Fe2NiSn3 (Cmmm)

Fe2NiSn3 was derived from Fe2CoSn3 (Cmmm) by replacing Co by Ni.

Our DFT code relaxed the cell in r2SCAN, with our DFT code's soft PAW datasets, plane waves to 500 eV, Gaussian smearing of 0.1 eV. That geometry also served for PBEsol+SOC (VASP). A copy was also relaxed with the hybrid HSE06 (our DFT code) and PBEsol (our DFT code).

Computing times, on virtual CPUs of a shared AMD EPYC server
Method | k-points | One run
r2SCAN (our DFT code) | 8×8×8 | 2.5 min on 1 CPU
PBEsol (our DFT code) | 8×8×8 | 79 s on 1 CPU
PBEsol+SOC (VASP) | 8×8×8 | not given
r2SCAN (our DFT code, second run) | 8×8×8 | 73 s on 1 CPU
HSE06 (our DFT code) | 7×7×7 | 63 s on 8 CPUs
PBEsol+DMFT (w2dynamics) | 8×8×8 | not given
One run is the wall time to compute the 6-atom cell from scratch, at fixed geometry with those k-points, plus any analysis of its bands, orbitals and charges, which differs between methods. DMFT's k-points and times are for primitive cells, which can have fewer atoms, and one run covers its bands and all the iterations of its loop.

r2SCAN tends to overstate a metal's moments. HSE06 tends to make a metal's bands too wide and its moments too large, so a GGA is often nearer to measurement. The density of states is a broadened average over interpolated bands, and can be 20% or more from the value at the Fermi level itself. The spins were started parallel, and another order may lie lower.

The crystal is orthorhombic (Cmmm). Its primitive cell in fractional coordinates:
a, b, c = 5.366, 5.366, 4.444 Å; α, β, γ = 90°, 90°, 122.02°
Fe 0 0.5 0
Fe 0.5 0 0
Ni 0 0 0
Sn 0.5 0.5 0
Sn 0.8356 0.1644 0.5
Sn 0.1644 0.8356 0.5

Property | r2SCAN | HSE06 | PBEsol | PBEsol+SOC
Formation energy (eV/atom) | 0.044 | −0.029 | −0.114 | n/a
Spin moment per atom (μB) | 0.80 | 0.92 | 0.46 | 0.51
Volume per atom (Å³) | 18.08 | 18.62 | 16.92 | n/a
Bulk modulus (GPa) | 83 | n/a | 128 | n/a
Density of states at E_F (states/eV per atom) | 0.67 | 0.34 | 0.65 | 0.74
Shear modulus (GPa) | 32 | n/a | 63 | n/a
Debye temperature from elasticity (K) | 254 | n/a | 350 | n/a
Highest phonon at Γ (cm⁻¹) | n/a | 253 | 269 | n/a

It has no band gap in r2SCAN. It has none in HSE06 either. Dynamical mean-field theory (PBEsol+DMFT in w2dynamics; U = 6.6 eV and J = 0.82 eV on Fe d; U = 8.5 eV and J = 0.93 eV on Ni d) describes the paramagnet at 600 K. Such results depend on U and J. The paramagnet is a metal whose quasiparticles are damped, so its mass enhancement is rough. It has a mass enhancement of 3.4 and unscreened d moments of up to 1.4 μB.

At 0 K, PBEsol finds no imaginary vibration at the zone centre. In r2SCAN it is unstable against its elements.